Relaxed structures: ZnMoF6

In ZnMoF6, every Zn atom was replaced by Cu, Cd or Hg. Each began in the structure of ZnMoF6, and the atoms and the lattice relaxed within its symmetry.

CdMoF6 (R-3), spin-polarized, relaxed in PBEsol (GPAW):
{"group": "R-3", "cell": {"a": 5.295, "c": 14.774}, "sites": [["Cd", "3a", 0, 0, 0], ["F", "18f", 0.0193, 0.7124, 0.578], ["Mo", "3b", 0, 0, 0.5]]}

HgMoF6 (R-3), relaxed in PBEsol (GPAW):
{"group": "R-3", "cell": {"a": 5.72, "c": 16.718}, "sites": [["F", "18f", 0.0316, 0.5108, 0.1029], ["Hg", "3a", 0, 0, 0], ["Mo", "3b", 0, 0, 0.5]]}

CdMoF6 (R-3), held on the lattice of ZnMoF6, spin-polarized, relaxed in PBEsol (GPAW):
{"group": "R-3", "cell": {"a": 5.151, "c": 13.929}, "sites": [["Cd", "3a", 0, 0, 0], ["F", "18f", 0.0156, 0.3647, 0.087], ["Mo", "3b", 0, 0, 0.5]]}
